Relaxed structures: YInSnMoS8

Hydrostatic pressure was applied to YInSnMoS8. The atoms and the lattice relaxed at each pressure.

YInSnMoS8 (I-4m2), at 1.5 GPa, relaxed in PBEsol (GPAW):
{"group": "I-4m2", "cell": {"a": 8.583, "c": 7.852}, "sites": [["In", "2a", 0, 0, 0], ["Mo", "2b", 0, 0, 0.5], ["S", "8i", 0, 0.1962, 0.3277], ["S", "8i", 0, 0.3023, 0.9677], ["Sn", "2d", 0, 0.5, 0.75], ["Y", "2c", 0, 0.5, 0.25]]}

YInSnMoS8 (I-4m2), at 3 GPa, relaxed in PBEsol (GPAW):
{"group": "I-4m2", "cell": {"a": 8.518, "c": 7.807}, "sites": [["In", "2a", 0, 0, 0], ["Mo", "2b", 0, 0, 0.5], ["S", "8i", 0, 0.1967, 0.3265], ["S", "8i", 0, 0.3017, 0.9676], ["Sn", "2d", 0, 0.5, 0.75], ["Y", "2c", 0, 0.5, 0.25]]}

YInSnMoS8 (I-4m2), at 4.5 GPa, relaxed in PBEsol (GPAW):
{"group": "I-4m2", "cell": {"a": 8.46, "c": 7.766}, "sites": [["In", "2a", 0, 0, 0], ["Mo", "2b", 0, 0, 0.5], ["S", "8i", 0, 0.197, 0.3255], ["S", "8i", 0, 0.3012, 0.9676], ["Sn", "2d", 0, 0.5, 0.75], ["Y", "2c", 0, 0.5, 0.25]]}
